Relaxed structures: Ru3Pd2Ni3Ge8

One point defect at a time was put into Ru3Pd2Ni3Ge8: Ge-on-Ni antisite (site 2 of 3); Ru interstitial. The perfect cell has 32 atoms. Its lattice was held, and the atoms relaxed.

Ru3Pd2Ni3Ge8 (Pm), relaxed in r2SCAN:
{"group": "Pm", "cell": {"a": 5.669, "b": 3.221, "c": 12.723, "beta": 90.48}, "sites": [["Ge", "1a", 0.2933, 0, 0.9652], ["Ge", "1a", 0.3058, 0, 0.4711], ["Ge", "1a", 0.8131, 0, 0.2902], ["Ge", "1a", 0.8238, 0, 0.7804], ["Ge", "1b", 0.1834, 0.5, 0.2239], ["Ge", "1b", 0.1858, 0.5, 0.7087], ["Ge", "1b", 0.6962, 0.5, 0.5325], ["Ge", "1b", 0.7004, 0.5, 0.0274], ["Ni", "1a", 0.9969, 0, 0.5954], ["Ni", "1b", 0.0003, 0.5, 0.8963], ["Ni", "1b", 0.0037, 0.5, 0.4069], ["Pd", "1a", 0.4996, 0, 0.1498], ["Pd", "1b", 0.4976, 0.5, 0.8486], ["Ru", "1a", 0.5011, 0, 0.6536], ["Ru", "1a", 0.9967, 0, 0.0988], ["Ru", "1b", 0.5024, 0.5, 0.351]]}

Ru3Pd2Ni3Ge8 (Pm), relaxed in PBEsol:
{"group": "Pm", "cell": {"a": 5.674, "b": 3.189, "c": 12.649, "beta": 90.52}, "sites": [["Ge", "1a", 0.2937, 0, 0.9652], ["Ge", "1a", 0.3057, 0, 0.4713], ["Ge", "1a", 0.8142, 0, 0.2898], ["Ge", "1a", 0.8231, 0, 0.7807], ["Ge", "1b", 0.184, 0.5, 0.224], ["Ge", "1b", 0.185, 0.5, 0.709], ["Ge", "1b", 0.6965, 0.5, 0.5322], ["Ge", "1b", 0.6987, 0.5, 0.0269], ["Ni", "1a", 0.9954, 0, 0.5945], ["Ni", "1b", 0.0013, 0.5, 0.8976], ["Ni", "1b", 0.0055, 0.5, 0.4081], ["Pd", "1a", 0.4985, 0, 0.1506], ["Pd", "1b", 0.4988, 0.5, 0.8476], ["Ru", "1a", 0.4999, 0, 0.654], ["Ru", "1a", 0.9957, 0, 0.0982], ["Ru", "1b", 0.504, 0.5, 0.3502]]}

Ru3Pd2Ni3Ge8 (Pm), relaxed in r2SCAN+rVV10:
{"group": "Pm", "cell": {"a": 5.658, "b": 3.206, "c": 12.683, "beta": 90.48}, "sites": [["Ge", "1a", 0.2939, 0, 0.9653], ["Ge", "1a", 0.3059, 0, 0.4712], ["Ge", "1a", 0.8139, 0, 0.2901], ["Ge", "1a", 0.8241, 0, 0.7804], ["Ge", "1b", 0.1831, 0.5, 0.224], ["Ge", "1b", 0.185, 0.5, 0.7089], ["Ge", "1b", 0.6962, 0.5, 0.5324], ["Ge", "1b", 0.6996, 0.5, 0.0272], ["Ni", "1a", 0.9964, 0, 0.5951], ["Ni", "1b", 0.0007, 0.5, 0.8966], ["Ni", "1b", 0.0042, 0.5, 0.4072], ["Pd", "1a", 0.4993, 0, 0.15], ["Pd", "1b", 0.498, 0.5, 0.8483], ["Ru", "1a", 0.5006, 0, 0.6537], ["Ru", "1a", 0.9964, 0, 0.0986], ["Ru", "1b", 0.5029, 0.5, 0.3508]]}

A neutral Ge-on-Ni antisite (site 2 of 3) in Ru3Pd2Ni3Ge8 (Pm), 32-atom cell, relaxed in r2SCAN:
32
Lattice="0 -6.4425 0 5.6694 -3.2212 -0.0239 -0.0519 3.2212 12.7228" pbc="T T T"
Ge 3.912 -6.532 0.354
Ge 3.912 -3.132 0.354
Ni 5.597 -8.053 1.303
Ge 0.028 -1.611 1.296
Pd 2.882 -4.832 1.894
Pd 2.809 -1.611 1.944
Ge 0.986 -3.335 2.888
Ge 0.986 0.114 2.888
Ge 4.565 -8.053 3.73
Ge 4.607 -4.832 3.864
Ru 2.819 -6.415 4.416
Ru 2.819 -3.249 4.416
Ni 0.019 -3.269 5.206
Ni 0.019 0.048 5.206
Ge 1.714 -1.611 5.943
Ge 1.726 -4.832 5.981
Ge 3.918 -6.442 6.73
Ge 3.918 -3.221 6.73
Ni 5.629 -4.832 7.503
Ni 5.628 -1.611 7.509
Ru 2.799 -1.611 8.233
Ru 2.795 -4.832 8.266
Ge 1.021 -3.211 8.986
Ge 1.021 -0.01 8.986
Ge 4.602 -4.832 9.843
Ge 4.649 -1.611 9.791
Pd 2.801 -3.121 10.752
Pd 2.801 -0.1 10.752
Ru -0.04 -3.232 11.439
Ru -0.04 0.011 11.439
Ge 1.728 1.611 12.162
Ge 1.581 -1.611 12.4

A neutral Ge-on-Ni antisite (site 2 of 3) in Ru3Pd2Ni3Ge8 (Pm), 32-atom cell, relaxed in PBEsol:
32
Lattice="0 -6.378 0 5.6735 -3.189 -0.0259 -0.0566 3.189 12.6485" pbc="T T T"
Ge 3.894 -6.469 0.361
Ge 3.894 -3.098 0.361
Ge 0.027 -1.595 1.193
Ni 5.589 -7.973 1.289
Pd 2.878 -4.784 1.906
Pd 2.779 -1.594 1.948
Ge 0.985 -3.288 2.869
Ge 0.985 0.099 2.869
Ge 4.563 -7.972 3.695
Ge 4.622 -4.784 3.834
Ru 2.824 -6.353 4.384
Ru 2.824 -3.214 4.384
Ni 0.027 -3.256 5.186
Ni 0.027 0.067 5.186
Ge 1.704 -1.594 5.91
Ge 1.735 -4.784 5.956
Ge 3.92 -6.377 6.685
Ge 3.92 -3.19 6.685
Ni 5.62 -4.784 7.447
Ni 5.623 -1.595 7.453
Ru 2.792 -4.783 8.237
Ru 2.794 -1.595 8.19
Ge 1.017 -3.176 8.938
Ge 1.017 -0.013 8.938
Ge 4.657 -1.595 9.72
Ge 4.602 -4.783 9.802
Pd 2.81 -3.069 10.677
Pd 2.81 -0.12 10.677
Ru -0.043 -3.217 11.404
Ru -0.043 0.028 11.404
Ge 1.763 1.594 12.055
Ge 1.578 -1.594 12.341

A neutral Ge-on-Ni antisite (site 2 of 3) in Ru3Pd2Ni3Ge8 (Pm), 32-atom cell, relaxed in r2SCAN+rVV10:
32
Lattice="0 -6.4113 0 5.6577 -3.2057 -0.0242 -0.0524 3.2057 12.6825" pbc="T T T"
Ge 3.899 -6.5 0.356
Ge 3.899 -3.117 0.356
Ni 5.581 -8.014 1.297
Ge 0.029 -1.603 1.268
Pd 2.873 -4.808 1.895
Pd 2.795 -1.603 1.942
Ge 0.981 -3.315 2.877
Ge 0.981 0.11 2.877
Ge 4.558 -8.014 3.713
Ge 4.602 -4.808 3.846
Ru 2.814 -6.385 4.399
Ru 2.814 -3.232 4.399
Ni 0.021 -3.255 5.191
Ni 0.021 0.05 5.191
Ge 1.709 -1.603 5.926
Ge 1.724 -4.808 5.964
Ge 3.909 -6.411 6.706
Ge 3.909 -3.206 6.706
Ni 5.614 -4.808 7.477
Ni 5.613 -1.603 7.481
Ru 2.788 -4.809 8.245
Ru 2.791 -1.603 8.209
Ge 1.016 -3.195 8.96
Ge 1.016 -0.01 8.96
Ge 4.595 -4.808 9.816
Ge 4.643 -1.603 9.757
Pd 2.797 -3.103 10.715
Pd 2.797 -0.103 10.715
Ru -0.039 -3.223 11.413
Ru -0.039 0.017 11.413
Ge 1.737 1.603 12.121
Ge 1.58 -1.603 12.365

A neutral Ru interstitial in Ru3Pd2Ni3Ge8 (Pm), 32-atom cell, relaxed in r2SCAN:
33
Lattice="0 -6.4425 0 5.6694 -3.2212 -0.0239 -0.0519 3.2212 12.7228" pbc="T T T"
Ge 3.902 -6.49 0.504
Ge 4.322 -3.269 0.555
Ru 1.52 -6.49 0.763
Ni 5.593 -7.81 1.406
Ni 5.594 -5.17 1.408
Pd 2.923 -4.656 2.061
Pd 2.921 -1.883 2.061
Ge 1.021 -3.271 2.983
Ge 0.916 -0.053 2.995
Ge 4.613 -8.078 3.772
Ge 4.612 -4.905 3.776
Ru 2.813 -6.492 4.456
Ru 2.847 -3.27 4.514
Ni 5.644 -6.494 5.232
Ni -0.02 -0.047 5.209
Ge 1.663 -4.879 5.967
Ge 1.661 -1.662 5.966
Ge 3.844 -6.492 6.757
Ge 3.857 -3.27 6.769
Ni 5.535 -4.883 7.469
Ni 5.535 -1.657 7.47
Ru 2.68 -4.883 8.242
Ru 2.679 -1.657 8.241
Ge 0.913 -3.271 8.949
Ge 0.888 -0.049 8.942
Ge 4.494 -4.865 9.781
Ge 4.492 -1.674 9.781
Pd 2.726 -0.047 10.653
Pd 2.647 -3.27 10.773
Ru 5.533 -6.491 11.246
Ru 5.448 -3.269 11.36
Ge 1.529 -1.426 12.176
Ge 1.528 1.33 12.177

A neutral Ru interstitial in Ru3Pd2Ni3Ge8 (Pm), 32-atom cell, relaxed in PBEsol:
33
Lattice="0 -6.378 0 5.6735 -3.189 -0.0259 -0.0566 3.189 12.6485" pbc="T T T"
Ge 3.879 -6.426 0.492
Ge 4.298 -3.237 0.534
Ru 1.498 -6.426 0.769
Ni 5.587 -7.727 1.376
Ni 5.587 -5.126 1.376
Pd 2.911 -4.615 2.051
Pd 2.911 -1.86 2.051
Ge 1.017 -3.237 2.966
Ge 0.905 -0.048 2.994
Ge 4.613 -7.995 3.748
Ge 4.613 -4.858 3.748
Ru 2.816 -6.426 4.418
Ru 2.85 -3.237 4.483
Ni -0.021 -3.237 5.239
Ni -0.021 -0.048 5.198
Ge 1.661 -4.832 5.936
Ge 1.661 -1.643 5.936
Ge 3.848 -6.426 6.716
Ge 3.856 -3.237 6.728
Ni 5.531 -4.828 7.413
Ni 5.531 -1.647 7.413
Ru 2.676 -4.832 8.205
Ru 2.676 -1.643 8.205
Ge 0.907 -3.237 8.9
Ge 0.893 -0.048 8.9
Ge 4.505 -4.808 9.715
Ge 4.505 -1.666 9.715
Pd 2.759 -0.049 10.572
Pd 2.654 -3.237 10.705
Ru 5.548 -6.426 11.188
Ru 5.445 -3.237 11.317
Ge 1.553 -1.404 12.101
Ge 1.553 1.308 12.1

A neutral Ru interstitial in Ru3Pd2Ni3Ge8 (Pm), 32-atom cell, relaxed in r2SCAN+rVV10:
33
Lattice="0 -6.4113 0 5.6577 -3.2057 -0.0242 -0.0524 3.2057 12.6825" pbc="T T T"
Ge 3.886 -6.459 0.497
Ge 4.303 -3.255 0.545
Ru 1.507 -6.46 0.765
Ni 5.576 -7.772 1.395
Ni 5.577 -5.148 1.397
Pd 2.912 -4.636 2.055
Pd 2.91 -1.874 2.053
Ge 1.014 -3.256 2.974
Ge 0.908 -0.051 2.992
Ge 4.604 -8.039 3.756
Ge 4.605 -4.882 3.76
Ru 2.808 -6.461 4.437
Ru 2.841 -3.254 4.498
Ni 5.634 -6.462 5.219
Ni -0.021 -0.047 5.199
Ge 1.659 -4.856 5.949
Ge 1.657 -1.653 5.949
Ge 3.836 -6.46 6.734
Ge 3.847 -3.254 6.747
Ni 5.521 -4.858 7.442
Ni 5.522 -1.651 7.443
Ru 2.673 -4.86 8.219
Ru 2.673 -1.649 8.219
Ge 0.909 -3.254 8.922
Ge 0.886 -0.049 8.919
Ge 4.489 -4.839 9.747
Ge 4.49 -1.668 9.746
Pd 2.731 -0.049 10.615
Pd 2.646 -3.252 10.739
Ru 5.527 -6.459 11.213
Ru 5.439 -3.253 11.331
Ge 1.538 -1.413 12.145
Ge 1.538 1.319 12.14
